Relaxed structures: PbGe3

Films of PbGe3 with (11-20) faces were cut to different thicknesses. Each has the bulk's composition, and bare surfaces. The in-plane lattice was held at the bulk's, and all atoms relaxed.

The (11-20) surface of PbGe3 (P3m1), 4.2 Å film, relaxed in PBEsol:
16
Lattice="14.0215 0 0 0 7.3055 0 0 0 15.109" pbc="T T F"
Ge 8.119 3.623 6.012
Ge 4.408 5.901 6.036
Ge 11.932 1.452 6.386
Ge 1.24 3.668 6.411
Pb 5.681 3.795 7.228
Ge 13.017 3.436 7.324
Ge 2.304 5.698 7.252
Pb 9.386 1.651 7.373
Pb 9.386 5.303 7.736
Ge 13.017 7.088 7.785
Pb 5.681 0.142 7.882
Ge 2.304 2.045 7.857
Ge 1.24 0.015 8.698
Ge 11.932 5.105 8.723
Ge 4.408 2.248 9.073
Ge 8.119 7.276 9.097

The (11-20) surface of PbGe3 (P3m1), 6.3 Å film, relaxed in PBEsol:
24
Lattice="14.0215 0 0 0 7.3055 0 0 0 17.2181" pbc="T T F"
Ge 8.418 4.166 5.996
Ge 4.34 6.148 6.081
Ge 12.114 1.097 6.292
Ge 1.391 3.443 6.291
Pb 9.447 1.743 6.822
Pb 5.814 3.884 6.868
Ge 13.087 3.218 7.181
Ge 2.263 5.608 7.249
Ge 1.036 0.039 8.609
Ge 8.107 0.138 8.609
Ge 12.533 0.236 8.609
Ge 4.375 2.224 8.609
Ge 1.85 2.5 8.609
Pb 9.206 4.799 8.609
Ge 12.069 4.987 8.609
Pb 5.331 6.825 8.609
Ge 13.087 3.218 10.037
Ge 2.263 5.608 9.969
Pb 5.814 3.884 10.35
Pb 9.447 1.743 10.396
Ge 12.114 1.097 10.926
Ge 1.391 3.443 10.927
Ge 4.34 6.148 11.137
Ge 8.418 4.166 11.222

The (11-20) surface of PbGe3 (P3m1), 10.5 Å film, relaxed in PBEsol:
40
Lattice="14.0215 0 0 0 7.3055 0 0 0 21.4361" pbc="T T F"
Pb 5.502 2.924 5.955
Ge 8.226 3.692 6.011
Ge 1.336 3.401 6.308
Ge 12.343 1.097 6.483
Ge 4.669 5.508 6.765
Pb 9.742 1.688 6.926
Ge 13.132 3.313 7.269
Ge 2.306 5.467 7.283
Pb 5.356 0.506 8.31
Pb 9.165 4.881 8.319
Ge 8.116 0.134 8.478
Ge 4.169 3.506 8.452
Ge 1.841 2.446 8.619
Ge 12.871 0 8.673
Ge 11.948 4.946 8.67
Ge 1.341 7.24 8.742
Pb 9.325 1.176 10.718
Ge 12.121 1.211 10.718
Ge 1.18 3.656 10.718
Ge 8.414 3.744 10.718
Ge 12.717 3.683 10.718
Pb 5.676 3.986 10.718
Ge 2.207 6 10.718
Ge 4.664 6.545 10.718
Ge 1.341 7.24 12.694
Ge 12.871 0 12.763
Ge 1.841 2.446 12.817
Ge 11.948 4.946 12.766
Ge 8.116 0.134 12.958
Ge 4.169 3.506 12.984
Pb 5.356 0.506 13.127
Pb 9.165 4.881 13.117
Ge 13.132 3.313 14.167
Ge 2.306 5.467 14.154
Pb 9.742 1.688 14.511
Ge 4.669 5.508 14.672
Ge 12.343 1.097 14.953
Ge 1.336 3.401 15.128
Ge 8.226 3.692 15.425
Pb 5.502 2.924 15.481
